Relaxed structures from a DFT study of interstitial Mo in InN (P63mc)

They can include metastable forms and reference structures, such as a clean host or a free molecule. Learned potentials proposed many of the starting structures, and made any amorphous part.

A periodic cell (In36MoN36, charge +4), relaxed in r2SCAN:
73
Lattice="10.6423 0 0 5.3212 9.2165 0 0 0 11.4437" pbc="T T T"
In 3.453 1.976 0.067
Mo 0.562 0.339 1.492
N 10.591 2.115 1.9
N 7.148 8.135 1.936
N 14.846 8.561 1.95
N 7.109 2.069 2.12
N 5.358 5.103 2.124
N 12.488 5.115 2.146
N 10.697 8.228 2.146
N 3.644 2.083 2.218
N 8.917 5.136 2.152
In 7.133 4.106 2.828
In 10.689 4.13 2.839
In 8.941 7.17 2.842
In 5.394 1.045 2.891
In 3.614 4.117 2.894
In 12.314 7.088 2.87
In 8.792 1.173 2.963
In 5.435 7.018 2.957
In 2.154 1.176 3.35
N 5.339 1.042 5.041
N 3.589 4.076 5.045
N 7.128 4.101 4.973
N 10.704 4.08 4.995
N 8.904 7.203 4.996
N 12.479 7.184 4.97
N 8.913 1.063 5.069
N 5.392 7.162 5.065
N 1.85 1.041 5.372
In 8.898 5.12 5.63
In 7.095 2.087 5.728
In 5.367 5.081 5.728
In 12.48 5.127 5.703
In 10.698 8.217 5.706
In 14.236 8.2 5.687
In 10.658 2.092 5.832
In 7.156 8.147 5.839
In 3.67 2.102 5.911
N 8.854 5.096 7.786
N 14.187 8.168 7.824
N 7.027 2.056 7.866
N 5.309 5.031 7.867
N 12.455 5.128 7.855
N 10.683 8.193 7.858
N 10.609 2.058 8.024
N 7.101 8.131 8.024
N 3.507 2.006 8.051
In 8.769 0.987 8.46
In 10.652 4.183 8.479
In 5.262 7.073 8.472
In 8.96 7.11 8.488
In 1.724 0.976 8.572
In 5.314 0.996 8.626
In 3.535 4.075 8.625
In 7.111 4.088 8.563
In 12.432 7.159 8.56
N 8.711 1 10.612
N 10.658 4.227 10.644
N 5.247 7.025 10.625
N 7.105 4.085 10.738
N 8.998 7.097 10.652
N 5.222 1.007 10.786
N 3.501 3.992 10.786
N 12.441 7.161 10.753
In 10.364 2.232 11.017
In 7.132 7.848 11.057
N 1.508 0.863 11.153
In 14.22 8.192 11.259
In 7.007 2.037 11.399
In 5.283 5.026 11.403
In 8.869 5.104 11.433
In 12.445 5.12 11.421
In 10.677 8.19 11.42

A periodic cell (In36MoN36, charge +4, atomic moments summing to 1.7 μB), relaxed in r2SCAN:
73
Lattice="10.6423 0 0 5.3212 9.2165 0 0 0 11.4437" pbc="T T T"
Mo 5.347 9.129 1.369
N 10.655 1.765 2.044
N 3.581 2.051 2.141
N 7.08 2.053 2.139
N 8.873 5.088 2.142
N 12.43 5.088 2.142
N 6.963 8.247 2.103
N 10.659 8.189 2.138
N 14.358 8.244 2.054
N 5.332 5.067 2.152
In 10.65 4.09 2.828
In 8.915 7.128 2.831
In 12.406 7.131 2.831
In 5.332 1.024 2.853
In 3.562 4.074 2.869
In 7.098 4.071 2.869
In 8.693 1.082 3.046
In 1.975 1.096 3.065
In 5.337 6.92 3.096
N 5.325 1.042 5.002
N 3.574 4.099 5.02
N 7.084 4.103 5.02
N 10.649 4.062 4.965
N 8.855 7.177 4.969
N 12.445 7.177 4.971
N 1.789 1.029 5.139
N 8.86 1.027 5.134
N 5.324 7.165 5.158
In 10.649 8.212 5.649
In 8.869 5.112 5.662
In 12.432 5.11 5.659
In 3.597 2.079 5.775
In 7.056 2.08 5.767
In 10.645 2.064 5.778
In 5.328 5.084 5.81
In 7.126 8.181 5.784
In 14.172 8.185 5.791
N 8.856 5.106 7.818
N 12.425 5.103 7.813
N 10.637 8.218 7.803
N 3.562 2.069 7.919
N 7.064 2.076 7.91
N 10.643 2.055 7.944
N 5.318 5.145 7.958
N 7.111 8.189 7.952
N 14.169 8.191 7.968
In 1.802 1.042 8.539
In 8.829 1.056 8.522
In 10.64 4.146 8.491
In 8.925 7.134 8.474
In 12.348 7.131 8.468
In 5.317 1.017 8.58
In 3.538 4.114 8.589
In 7.097 4.116 8.59
In 5.324 7.186 8.586
N 5.322 1.032 10.746
N 8.845 1.054 10.74
N 10.646 4.181 10.679
N 8.985 7.099 10.655
N 12.308 7.104 10.651
N 1.789 1.038 10.764
N 3.565 4.132 10.753
N 7.079 4.138 10.755
N 5.317 7.311 10.892
In 10.641 2.168 11.112
In 7.297 8.153 11.126
In 13.997 8.173 11.08
In 3.571 2.087 11.42
In 7.07 2.091 11.419
In 8.861 5.106 11.42
In 12.432 5.109 11.419
In 5.319 5.174 11.441
In 10.646 8.22 11.414

A periodic cell (In36MoN36, charge +2), relaxed in r2SCAN:
73
Lattice="10.6423 0 0 5.3212 9.2165 0 0 0 11.4437" pbc="T T T"
In 3.546 2.028 0.073
Mo 0.886 0.516 1.452
N 10.574 2.073 1.946
N 7.089 8.105 1.943
N 7.172 2.052 2.131
N 8.885 5.114 2.141
N 5.38 5.161 2.133
N 3.823 2.186 2.216
N 12.422 5.066 2.159
N 14.124 8.134 2.158
N 10.617 8.194 2.157
In 7.109 4.087 2.826
In 10.64 4.097 2.837
In 8.876 7.147 2.83
In 12.36 7.115 2.842
In 5.468 1.006 2.878
In 8.835 0.962 2.854
In 3.624 4.202 2.879
In 5.275 7.149 2.852
In 2.325 1.315 3.394
N 5.344 1.024 5.043
N 8.914 1.021 5.006
N 3.576 4.09 5.046
N 7.108 4.085 4.982
N 10.667 4.058 4.999
N 12.405 7.143 4.999
N 5.356 7.183 5.006
N 8.861 7.186 4.991
N 1.885 1.072 5.397
In 8.877 5.111 5.638
In 7.127 2.054 5.7
In 5.358 5.12 5.699
In 12.442 5.111 5.702
In 10.66 8.191 5.7
In 14.179 8.169 5.655
In 10.633 2.057 5.787
In 7.112 8.155 5.784
In 3.719 2.131 5.944
N 8.849 5.09 7.798
N 14.163 8.157 7.804
N 7.052 2.04 7.853
N 5.313 5.058 7.852
N 12.443 5.107 7.861
N 10.661 8.186 7.861
N 10.611 2.039 7.973
N 7.088 8.142 7.965
N 3.545 2.027 8.068
In 1.746 0.986 8.544
In 8.79 0.964 8.48
In 10.643 4.15 8.476
In 5.25 7.104 8.481
In 8.927 7.114 8.48
In 5.338 0.981 8.634
In 3.542 4.103 8.638
In 7.095 4.077 8.556
In 12.415 7.147 8.562
N 8.762 0.972 10.633
N 10.655 4.207 10.647
N 5.242 7.071 10.633
N 7.103 4.08 10.727
N 8.98 7.097 10.65
N 12.438 7.161 10.729
N 5.286 1 10.784
N 3.527 4.048 10.79
N 1.696 0.96 11.006
In 10.424 2.194 11.035
In 7.125 7.903 11.062
In 7.057 2.035 11.419
In 5.309 5.067 11.422
In 8.866 5.1 11.427
In 12.439 5.131 11.441
In 10.679 8.177 11.438
In 14.206 8.18 11.426

A periodic cell (In36MoN36), relaxed in r2SCAN:
73
Lattice="10.6423 0 0 5.3212 9.2165 0 0 0 11.4437" pbc="T T T"
Mo 10.376 0.1 1.836
N 10.813 2.001 1.979
N 14.31 8.004 1.956
N 3.615 2.068 2.148
N 5.334 5.051 2.148
N 6.913 8.301 2.106
N 7.098 2.051 2.178
N 8.863 5.131 2.164
N 12.422 5.102 2.154
N 10.629 8.191 2.162
In 10.644 4.088 2.796
In 12.411 7.148 2.794
In 8.847 7.177 2.844
In 5.34 1.018 2.856
In 3.549 4.092 2.858
In 7.106 4.086 2.857
In 2.002 1.101 3.057
In 5.393 6.91 3.091
In 8.624 1.2 3.363
N 5.313 1.026 5.015
N 3.55 4.093 5.016
N 7.089 4.106 5.019
N 10.64 4.072 4.962
N 8.872 7.168 5
N 12.441 7.187 4.96
N 1.801 1.035 5.149
N 5.328 7.132 5.181
N 8.801 1.074 5.446
In 8.874 5.112 5.695
In 12.415 5.125 5.665
In 10.656 8.197 5.692
In 3.592 2.076 5.781
In 10.684 2.094 5.807
In 5.317 5.058 5.793
In 7.134 8.178 5.761
In 14.175 8.151 5.804
In 6.96 2.13 5.856
N 12.421 5.116 7.833
N 3.577 2.062 7.916
N 5.324 5.08 7.923
N 8.859 5.112 7.863
N 7.127 8.179 7.897
N 10.644 8.204 7.86
N 7.024 2.088 7.969
N 10.672 2.069 7.954
N 14.185 8.16 7.956
In 8.831 1.048 8.433
In 1.814 1.012 8.522
In 5.355 7.135 8.507
In 5.307 1.007 8.639
In 3.532 4.101 8.595
In 7.102 4.112 8.647
In 10.645 4.136 8.558
In 8.896 7.15 8.565
In 12.379 7.14 8.551
N 8.818 1.063 10.594
N 1.836 1.012 10.671
N 10.648 4.128 10.73
N 5.37 7.13 10.656
N 12.393 7.149 10.724
N 8.899 7.153 10.738
N 5.329 1.023 10.798
N 3.551 4.1 10.758
N 7.1 4.096 10.803
In 10.659 2.046 11.14
In 14.202 8.188 11.103
In 7.122 8.184 11.316
In 7.122 2.038 11.436
In 3.551 2.053 11.428
In 5.322 5.133 11.428
In 8.873 5.12 11.441
In 12.431 5.114 11.433
In 10.649 8.194 11.438

A periodic cell (In36MoN36, charge +6), relaxed in r2SCAN:
73
Lattice="10.6423 0 0 5.3212 9.2165 0 0 0 11.4437" pbc="T T T"
In 3.468 1.984 0.08
Mo 0.496 0.264 1.492
N 14.744 8.491 1.914
N 7.144 2.069 2.115
N 5.382 5.123 2.113
N 8.914 5.129 2.149
N 12.475 5.096 2.134
N 10.671 8.222 2.134
N 3.618 2.07 2.226
N 10.89 1.856 2.37
N 7.069 8.472 2.378
In 5.4 1.044 2.843
In 3.623 4.125 2.846
In 7.133 4.1 2.836
In 12.316 7.09 2.83
In 10.695 4.135 2.853
In 8.948 7.166 2.854
In 8.747 1.101 3.015
In 5.341 6.995 3.018
In 2.199 1.251 3.488
N 12.463 7.177 4.934
N 5.343 1.03 4.989
N 3.58 4.085 4.993
N 7.111 4.091 4.977
N 10.685 4.084 5.002
N 8.893 7.187 5
N 8.878 1.032 5.109
N 5.347 7.147 5.111
N 1.812 1.031 5.529
In 8.877 5.108 5.622
In 7.071 2.083 5.731
In 5.351 5.058 5.735
In 12.478 5.127 5.669
In 10.695 8.218 5.668
In 14.189 8.175 5.711
In 10.568 2.124 5.822
In 7.139 8.067 5.82
In 3.761 2.152 5.875
N 8.841 5.087 7.771
N 12.472 5.126 7.821
N 10.69 8.212 7.821
N 14.16 8.159 7.84
N 7.019 2.059 7.869
N 5.308 5.028 7.873
N 3.586 2.054 7.994
In 1.795 1.017 8.063
N 10.595 2.067 8.123
N 7.102 8.113 8.119
In 8.711 0.956 8.454
In 10.659 4.251 8.455
In 5.198 7.047 8.458
In 9.027 7.079 8.454
In 12.405 7.144 8.547
In 5.321 0.992 8.643
In 3.534 4.088 8.641
In 7.106 4.087 8.568
N 8.772 0.992 10.648
In 10.519 2.143 10.594
N 10.649 4.196 10.648
N 8.978 7.094 10.648
In 7.136 8.005 10.599
N 7.102 4.083 10.73
N 5.261 7.079 10.654
N 12.399 7.138 10.732
N 5.236 1.01 10.8
N 3.509 4 10.797
In 14.157 8.159 11.219
N 1.456 0.82 11.318
In 7.051 2.045 11.398
In 5.309 5.057 11.397
In 8.856 5.093 11.425
In 12.427 5.101 11.416
In 10.65 8.183 11.416

A periodic cell (In36MoN36, charge +3, atomic moments summing to 0.9 μB), relaxed in r2SCAN:
73
Lattice="10.6423 0 0 5.3212 9.2165 0 0 0 11.4437" pbc="T T T"
In 3.544 2.027 0.058
Mo 0.787 0.459 1.397
N 10.536 2.061 1.914
N 7.069 8.1 1.937
N 7.135 2.063 2.134
N 5.366 5.124 2.131
N 3.747 2.139 2.206
N 8.892 5.121 2.152
N 12.446 5.097 2.158
N 10.659 8.201 2.155
N 14.263 8.219 2.163
In 7.114 4.094 2.835
In 10.662 4.116 2.835
In 8.914 7.155 2.835
In 12.427 7.154 2.821
In 5.431 1.017 2.885
In 8.783 1.024 2.922
In 3.611 4.159 2.885
In 5.296 7.074 2.918
In 2.241 1.251 3.337
N 5.342 1.029 5.043
N 3.58 4.084 5.044
N 7.117 4.091 4.982
N 10.683 4.064 4.997
N 5.374 7.169 5.05
N 8.877 7.196 4.994
N 12.438 7.162 4.97
N 8.913 1.043 5.053
N 1.86 1.053 5.347
In 8.885 5.115 5.628
In 7.109 2.071 5.715
In 5.362 5.096 5.716
In 12.456 5.13 5.687
In 10.686 8.194 5.691
In 14.197 8.178 5.666
In 10.647 2.072 5.817
In 7.13 8.154 5.814
In 3.687 2.112 5.907
N 8.852 5.094 7.787
N 12.451 5.124 7.848
N 14.174 8.162 7.808
N 7.046 2.049 7.86
N 5.317 5.047 7.861
N 10.677 8.188 7.852
N 3.535 2.02 8.045
N 10.617 2.048 8.025
N 7.095 8.142 8.015
In 8.776 0.964 8.473
In 10.652 4.181 8.473
In 5.245 7.09 8.478
In 8.954 7.112 8.479
In 1.756 0.99 8.569
In 5.333 0.987 8.62
In 3.539 4.095 8.618
In 7.106 4.082 8.559
In 12.429 7.156 8.571
N 8.738 0.973 10.626
N 10.66 4.227 10.642
N 5.235 7.051 10.632
N 8.999 7.095 10.648
N 7.111 4.083 10.732
N 12.447 7.165 10.747
N 5.273 1.003 10.775
N 3.521 4.035 10.774
In 10.375 2.227 10.986
In 7.131 7.846 11.026
N 1.644 0.934 11.058
In 7.043 2.036 11.418
In 5.301 5.048 11.416
In 8.87 5.103 11.436
In 12.447 5.13 11.437
In 10.684 8.185 11.434
In 14.217 8.188 11.406

A periodic cell (In36MoN36, charge +5, atomic moments summing to 0.8 μB), relaxed in r2SCAN:
73
Lattice="10.6423 0 0 5.3212 9.2165 0 0 0 11.4437" pbc="T T T"
Mo 5.349 9.165 1.411
N 10.668 1.745 2.037
N 14.419 8.287 2.049
N 3.602 2.059 2.134
N 7.092 2.063 2.136
N 5.352 5.069 2.142
N 8.884 5.101 2.145
N 12.462 5.099 2.145
N 10.67 8.204 2.145
N 6.909 8.295 2.057
In 10.671 4.139 2.847
In 5.347 1.036 2.867
In 3.588 4.079 2.876
In 7.114 4.082 2.879
In 8.949 7.128 2.853
In 12.394 7.13 2.853
In 2.02 1.137 3.097
In 8.669 1.129 3.096
In 5.339 6.889 3.121
N 5.348 1.044 5.011
N 3.598 4.092 5.022
N 7.107 4.094 5.025
N 10.673 4.06 4.974
N 8.87 7.182 4.98
N 12.472 7.182 4.981
N 1.808 1.027 5.155
N 8.886 1.025 5.157
N 5.347 7.164 5.17
In 8.887 5.109 5.662
In 12.461 5.107 5.659
In 10.671 8.216 5.656
In 3.626 2.08 5.794
In 7.072 2.081 5.793
In 10.669 2.072 5.801
In 5.352 5.072 5.812
In 7.146 8.179 5.805
In 14.194 8.18 5.814
N 8.881 5.103 7.815
N 12.455 5.102 7.811
N 10.664 8.214 7.807
N 3.588 2.063 7.933
N 7.096 2.065 7.933
N 10.664 2.059 7.97
N 5.346 5.125 7.956
N 7.137 8.183 7.976
N 14.194 8.183 7.99
In 1.828 1.042 8.533
In 8.857 1.047 8.535
In 10.668 4.159 8.492
In 8.959 7.125 8.479
In 12.369 7.124 8.479
In 5.342 1.01 8.585
In 3.562 4.11 8.589
In 7.13 4.109 8.59
In 5.348 7.16 8.572
N 10.675 4.193 10.682
N 9.011 7.1 10.667
N 12.34 7.104 10.667
N 1.805 1.024 10.782
N 5.353 1.025 10.751
N 8.901 1.029 10.779
N 3.59 4.118 10.753
N 7.12 4.118 10.755
N 5.353 7.266 10.865
In 14.054 8.143 11.041
In 10.676 2.177 11.051
In 7.299 8.14 11.05
In 3.6 2.075 11.416
In 7.106 2.075 11.418
In 5.355 5.141 11.429
In 8.887 5.104 11.423
In 12.465 5.104 11.422
In 10.675 8.218 11.421

A periodic cell (In36MoN36, charge +6), relaxed in r2SCAN:
73
Lattice="10.6423 0 0 5.3212 9.2165 0 0 0 11.4437" pbc="T T T"
In 5.363 5.11 0.016
Mo 10.683 4.031 1.679
N 3.571 2.029 2.142
N 7.141 2.032 2.141
N 10.671 2.234 2.12
N 7.053 8.219 2.09
N 14.297 8.222 2.088
N 5.359 5.085 2.179
N 10.676 8.166 2.155
N 9.17 4.964 2.289
N 12.204 4.982 2.268
In 8.817 7.292 2.709
In 12.536 7.285 2.7
In 1.83 1.031 2.832
In 5.356 1.028 2.839
In 8.88 1.032 2.833
In 5.352 7.131 2.844
In 3.581 4.039 2.857
In 7.135 4.039 2.862
In 10.678 5.518 4.125
N 9.014 6.971 4.926
N 12.342 6.97 4.916
N 1.803 0.978 4.969
N 5.36 0.992 4.976
N 8.912 0.974 4.969
N 3.58 4.039 5.002
N 7.136 4.042 5.009
N 5.357 7.108 4.984
In 7.124 8.143 5.632
In 14.231 8.139 5.632
In 3.591 1.989 5.669
In 7.129 1.99 5.67
In 10.679 1.959 5.705
N 10.68 4.157 5.733
In 5.357 5.063 5.65
In 10.681 8.228 5.707
In 8.627 5.084 6.064
In 12.738 5.085 6.059
N 3.593 1.981 7.82
N 7.119 1.983 7.819
N 5.35 5.063 7.807
N 7.125 8.126 7.781
N 14.214 8.123 7.78
N 10.671 8.166 7.834
N 10.677 1.931 7.927
In 10.68 4.02 8.134
N 12.515 5.1 8.241
N 8.84 5.101 8.253
In 1.855 0.945 8.481
In 8.856 0.944 8.481
In 5.357 0.986 8.545
In 5.348 7.103 8.482
In 3.708 3.954 8.594
In 6.994 3.956 8.589
In 8.896 7.267 8.566
In 12.442 7.26 8.567
N 1.87 0.977 10.667
N 5.364 1.002 10.709
N 8.857 0.987 10.665
N 5.355 7.11 10.658
N 8.907 7.229 10.748
N 12.447 7.229 10.748
N 3.65 4.015 10.761
N 7.073 4.02 10.754
In 8.794 5.162 10.855
In 12.578 5.165 10.889
In 10.686 1.859 11.072
N 10.681 4.085 11.186
In 3.607 1.989 11.43
In 7.118 1.996 11.429
In 7.077 8.166 11.366
In 10.677 8.213 11.426
In 14.277 8.173 11.362

A periodic cell (In36MoN36, charge +5, atomic moments summing to 0.7 μB), relaxed in r2SCAN:
73
Lattice="10.6423 0 0 5.3212 9.2165 0 0 0 11.4437" pbc="T T T"
In 4.738 2.763 1.234
N 6.851 2.053 2.033
N 5.187 4.944 2.043
N 10.594 2.026 2.082
N 8.829 5.115 2.092
N 12.371 5.094 2.139
N 7.037 8.189 2.083
N 10.58 8.188 2.131
N 14.124 8.175 2.109
In 1.691 0.995 2.829
In 8.807 1.005 2.753
In 7.103 4.12 2.805
In 10.576 4.078 2.784
In 8.804 7.147 2.784
In 5.257 7.156 2.753
In 12.353 7.151 2.771
N 3.588 2.09 2.87
In 5.407 0.785 3.194
In 3.37 4.316 3.207
N 8.803 1.006 4.904
N 7.061 4.09 4.936
N 10.572 4.082 4.933
N 8.811 7.141 4.934
N 5.256 7.15 4.904
N 12.364 7.156 4.929
N 1.667 0.981 5.041
In 3.47 2.017 5.324
N 5.326 0.965 5.386
N 3.488 4.154 5.402
In 10.546 2.06 5.604
In 8.825 5.112 5.649
In 7.043 8.13 5.602
In 14.128 8.177 5.611
In 7.168 2.108 5.686
In 5.405 5.184 5.685
In 12.213 5.181 5.71
In 10.581 8.018 5.715
N 10.553 2.087 7.785
N 8.838 5.116 7.815
N 7.07 8.12 7.782
N 14.131 8.175 7.787
N 7.12 2.093 7.864
N 5.361 5.148 7.864
N 12.298 5.154 7.876
N 10.596 8.096 7.882
In 5.405 0.94 8.008
In 3.505 4.23 7.968
In 1.555 0.914 8.239
N 3.506 2.043 8.268
In 8.849 0.982 8.486
In 7.102 4.117 8.545
In 5.261 7.199 8.488
In 10.57 4.095 8.551
In 8.813 7.126 8.551
In 12.397 7.172 8.589
Mo 3.483 2.019 10.209
N 1.903 1.115 10.639
N 8.914 0.988 10.655
N 7.077 4.102 10.715
N 10.636 4.092 10.707
N 8.845 7.183 10.706
N 12.387 7.163 10.748
N 5.301 7.258 10.655
N 5.058 1.185 10.788
N 3.553 3.792 10.823
In 7.221 2.051 11.272
In 5.379 5.261 11.272
In 10.634 2.079 11.39
In 8.873 5.137 11.398
In 12.372 5.102 11.43
In 7.106 8.194 11.39
In 10.59 8.177 11.425
In 14.154 8.188 11.413

A periodic cell (In36MoN36, charge +4), relaxed in r2SCAN:
73
Lattice="10.6423 0 0 5.3212 9.2165 0 0 0 11.4437" pbc="T T T"
In 10.643 8.12 0.039
N 5.303 1.072 0.179
In 3.235 2.009 0.344
In 7.361 2.002 0.325
N 12.402 5.069 2.05
N 10.626 2.005 2.054
N 5.307 5.072 2.086
N 8.858 5.071 2.052
N 7.072 8.13 2.078
N 14.193 8.125 2.093
N 10.631 8.101 2.27
In 5.296 1.004 2.509
N 3.426 2.047 2.482
N 7.175 2.039 2.482
In 10.63 4.042 2.76
In 3.523 4.173 2.848
In 7.091 4.174 2.836
In 5.315 7.112 2.802
In 8.81 7.096 2.775
In 12.449 7.093 2.778
In 1.629 0.897 2.864
In 8.983 0.896 2.86
N 10.627 4.067 4.939
N 1.652 0.943 4.991
N 8.934 0.941 5.003
N 3.51 4.183 4.999
N 7.096 4.164 5.003
N 5.316 7.135 4.969
N 8.821 7.157 4.963
N 12.435 7.164 4.965
In 7.218 2.093 5.284
In 10.626 8.136 5.325
N 5.276 1.091 5.408
In 3.347 2.116 5.37
In 10.62 2.052 5.715
In 5.305 5.121 5.687
In 8.902 5.126 5.657
In 12.349 5.136 5.659
In 14.208 8.139 5.699
In 7.059 8.152 5.701
Mo 5.403 1.034 7.468
N 3.588 1.959 7.593
N 7.079 1.916 7.663
N 8.913 5.151 7.829
N 12.361 5.151 7.829
N 10.65 2.022 7.877
N 5.319 5.06 7.854
N 14.204 8.149 7.86
N 7.099 8.165 7.862
N 10.674 8.473 7.927
In 3.475 4.086 8.38
In 7.153 4.108 8.417
In 1.814 0.996 8.501
In 8.895 0.96 8.533
In 10.639 4.069 8.543
In 5.331 7.117 8.541
In 8.858 7.191 8.549
In 12.449 7.176 8.563
In 5.27 2.232 9.855
N 3.613 3.877 10.63
N 7.031 3.886 10.637
N 1.772 0.96 10.675
N 8.854 0.951 10.695
N 10.638 4.041 10.689
N 5.322 7.092 10.689
N 8.893 7.134 10.692
N 12.397 7.13 10.705
In 10.634 1.99 11.339
In 8.861 5.065 11.339
In 12.419 5.059 11.336
In 5.318 5.078 11.385
In 7.085 8.127 11.368
In 14.204 8.117 11.385

A periodic cell (In36MoN36, charge +4, atomic moments summing to 1.5 μB), relaxed in r2SCAN:
73
Lattice="10.6423 0 0 5.3212 9.2165 0 0 0 11.4437" pbc="T T T"
In 3.236 1.995 0.293
In 7.356 1.986 0.262
N 8.846 5.06 2.046
N 10.635 2.002 2.089
N 5.302 5.085 2.123
N 12.409 5.059 2.057
N 14.194 8.141 2.109
N 7.067 8.151 2.098
N 10.63 8.099 2.189
In 5.303 0.984 2.434
N 3.459 2.034 2.409
N 7.156 2.029 2.401
In 8.809 7.098 2.743
In 10.626 4.046 2.761
In 7.083 4.146 2.832
In 5.313 7.13 2.824
In 12.444 7.097 2.751
In 1.667 0.923 2.889
In 8.96 0.918 2.867
In 3.524 4.14 2.855
N 10.624 4.064 4.931
N 8.806 7.144 4.927
N 12.447 7.152 4.937
N 1.7 0.974 5.031
N 8.909 0.963 5.023
N 7.082 4.147 5.004
N 3.522 4.16 5.014
N 5.315 7.16 4.982
In 10.623 8.069 5.341
In 7.194 2.095 5.36
N 5.284 1.031 5.463
In 3.396 2.119 5.499
In 8.899 5.12 5.63
In 12.35 5.128 5.63
In 10.624 2.056 5.716
In 5.306 5.144 5.676
In 14.198 8.148 5.7
In 7.07 8.159 5.701
Mo 5.44 0.922 7.483
N 3.706 1.955 7.786
N 5.318 5.092 7.841
N 8.932 5.156 7.799
N 12.338 5.154 7.797
N 6.998 1.917 7.861
N 10.661 2.018 7.875
N 7.105 8.18 7.856
N 14.19 8.165 7.856
N 10.669 8.356 7.906
In 3.456 4.179 8.387
In 7.171 4.19 8.41
In 1.818 0.996 8.535
In 10.637 4.062 8.537
In 5.328 7.15 8.538
In 8.846 7.178 8.54
In 8.912 0.963 8.563
In 12.455 7.16 8.563
In 5.256 2.418 9.793
N 3.631 3.887 10.622
N 6.97 3.881 10.608
N 1.75 0.949 10.689
N 8.88 0.939 10.708
N 10.628 4.035 10.685
N 5.317 7.1 10.687
N 8.864 7.112 10.683
N 12.412 7.109 10.702
In 8.85 5.053 11.337
In 12.409 5.051 11.347
N 5.303 1.059 11.41
In 10.636 1.992 11.373
In 5.305 5.11 11.429
In 7.075 8.124 11.388
In 10.636 8.103 11.405
In 14.204 8.112 11.404

A periodic cell (In36MoN36, charge +3, atomic moments summing to 0.9 μB), relaxed in r2SCAN:
73
Lattice="10.6423 0 0 5.3212 9.2165 0 0 0 11.4437" pbc="T T T"
In 3.558 2.039 0.038
In 10.617 2.034 0.033
In 12.411 5.117 0.034
In 5.354 5.164 0.045
In 10.619 8.148 0.002
N 7.165 8.3 2.047
N 13.987 8.296 2.024
N 7.034 1.986 2.156
N 10.611 2.033 2.201
N 3.577 2.112 2.205
N 8.88 5.092 2.176
N 12.447 5.103 2.211
N 10.595 8.14 2.168
N 5.406 5.296 2.358
In 5.23 7.578 2.447
In 7.159 3.98 2.713
In 3.604 4.145 2.838
In 8.819 7.153 2.807
In 5.273 0.961 2.851
In 8.823 1.048 2.89
In 1.792 1.089 2.855
In 10.661 4.084 2.865
In 12.373 7.153 2.856
In 6.169 6.035 4.548
N 5.339 7.909 4.657
N 5.263 0.852 5.007
N 8.794 1.067 5.048
N 1.807 1.227 5.016
N 10.641 4.103 5.035
N 8.589 7.044 5.002
N 12.391 7.117 5.025
N 6.977 4.031 5.109
N 3.691 4.183 5.122
In 10.59 2.058 5.721
In 10.549 8.046 5.687
In 14.144 8.196 5.693
In 3.597 1.926 5.816
In 6.999 1.862 5.794
In 8.893 5.035 5.808
In 12.397 5.112 5.769
In 7.102 8.476 5.808
Mo 5.231 4.219 6.157
N 10.589 8.123 7.845
N 7.059 1.966 7.947
N 10.614 2.018 7.877
N 5.334 4.991 7.891
N 8.847 5.05 7.939
N 12.415 5.056 7.912
N 14.168 8.119 7.86
N 7.056 8.177 7.923
N 3.519 1.996 7.968
In 5.283 0.933 8.629
In 1.717 1.022 8.635
In 8.87 0.965 8.56
In 10.639 4.042 8.627
In 5.29 7.134 8.57
In 8.835 7.117 8.578
In 12.368 7.12 8.555
In 3.455 4.012 8.724
In 7.16 3.974 8.708
N 8.865 1.043 10.711
N 8.862 7.13 10.726
N 12.368 7.128 10.71
N 5.296 0.978 10.781
N 1.768 1.076 10.772
N 7.087 4.072 10.845
N 10.658 4.075 10.783
N 5.307 7.184 10.758
N 3.585 4.114 10.852
In 7.137 8.232 11.336
In 14.099 8.214 11.31
In 7.075 1.98 11.43
In 8.895 5.108 11.442

A periodic cell (In36MoN36, charge +3, atomic moments summing to 0.9 μB), relaxed in r2SCAN:
73
Lattice="10.6423 0 0 5.3212 9.2165 0 0 0 11.4437" pbc="T T T"
In 3.587 2.057 0.064
In 7.112 8.151 0.071
In 10.536 2.111 0.185
N 7.164 2.039 2.124
N 8.901 5.045 2.126
N 5.366 5.086 2.06
N 12.413 5.118 2.118
N 10.694 8.151 2.075
N 14.188 8.186 2.119
N 3.601 2.038 2.268
N 10.68 2.021 2.32
N 7.127 8.137 2.276
In 5.434 0.955 2.739
In 3.565 4.165 2.742
In 5.268 7.106 2.746
In 8.978 7.086 2.743
In 1.823 0.988 2.827
In 7.113 4.073 2.822
In 12.439 7.15 2.84
In 8.88 0.983 2.884
In 10.678 4.098 2.886
N 5.494 0.958 4.895
N 3.572 4.216 4.913
N 9.007 7.041 4.899
N 5.242 7.096 4.918
N 8.954 0.993 5.038
N 10.71 4.041 5.04
N 7.121 4.076 4.997
N 12.432 7.16 5.013
N 1.924 0.94 5.296
In 3.873 2.22 5.27
In 7.116 7.839 5.278
In 7.19 2.029 5.684
In 8.926 5.042 5.688
In 5.364 5.102 5.699
In 12.431 5.127 5.705
In 10.66 8.178 5.69
In 14.194 8.178 5.706
In 10.67 2.036 5.762
Mo 2.712 0.488 7.093
N 3.658 2.034 7.676
N 7.149 8.124 7.689
N 7.066 2.057 7.841
N 8.841 5.137 7.845
N 10.429 2.163 7.905
N 5.327 5.114 7.857
N 12.428 5.079 7.869
N 10.656 8.178 7.879
N 14.223 8.191 7.87
In 3.563 4.098 8.55
In 7.103 4.087 8.546
In 12.463 7.132 8.542
In 5.423 0.99 8.617
In 8.769 1.01 8.59
In 10.601 4.176 8.593
In 5.315 7.144 8.555
In 8.943 7.093 8.616
In 1.283 1.283 9.053
N 8.89 1.022 10.748
N 3.555 4.056 10.707
N 7.119 4.082 10.694
N 12.451 7.15 10.691
N 5.362 7.184 10.711
N 5.319 1.025 10.751
N 10.655 4.079 10.753
N 8.867 7.166 10.752
N 1.72 1.051 11.047
In 5.351 5.103 11.348
In 7.118 2.058 11.42
In 8.871 5.096 11.421
In 12.426 5.118 11.402
In 10.689 8.165 11.376
In 14.199 8.189 11.405
